Relaxed structures: AgAu

In AgAu, every Ag atom was replaced by Co, Ni or Pd. Each began in the structure of AgAu, and the atoms and the lattice relaxed within its symmetry.

AgAu (R-3m), relaxed in AM05 (SIESTA):
{"group": "R-3m", "cell": {"a": 2.868, "c": 14.137}, "sites": [["Ag", "3a", 0, 0, 0], ["Au", "3b", 0, 0, 0.5]]}

CoAu (R-3m), spin-polarized, unstable to distortion according to a learned potential, relaxed in PBEsol (VASP):
{"group": "R-3m", "cell": {"a": 2.744, "c": 12.924}, "sites": [["Au", "3b", 0, 0, 0.5], ["Co", "3a", 0, 0, 0]]}

CoAu (R-3m), spin-polarized, unstable to distortion according to a learned potential, relaxed in AM05 (SIESTA):
{"group": "R-3m", "cell": {"a": 2.745, "c": 12.925}, "sites": [["Au", "3b", 0, 0, 0.5], ["Co", "3a", 0, 0, 0]]}

NiAu (R-3m), spin-polarized, relaxed in PBEsol (VASP):
{"group": "R-3m", "cell": {"a": 2.761, "c": 12.661}, "sites": [["Au", "3b", 0, 0, 0.5], ["Ni", "3a", 0, 0, 0]]}

PdAu (R-3m), relaxed in AM05 (SIESTA):
{"group": "R-3m", "cell": {"a": 2.818, "c": 13.769}, "sites": [["Au", "3b", 0, 0, 0.5], ["Pd", "3a", 0, 0, 0]]}

CoAu (R-3m), held on the lattice of AgAu, spin-polarized, relaxed in PBEsol (VASP):
{"group": "R-3m", "cell": {"a": 2.866, "c": 14.144}, "sites": [["Au", "3b", 0, 0, 0.5], ["Co", "3a", 0, 0, 0]]}

CoAu (R-3m), held on the lattice of AgAu, spin-polarized, relaxed in AM05 (SIESTA):
{"group": "R-3m", "cell": {"a": 2.868, "c": 14.136}, "sites": [["Au", "3b", 0, 0, 0.5], ["Co", "3a", 0, 0, 0]]}
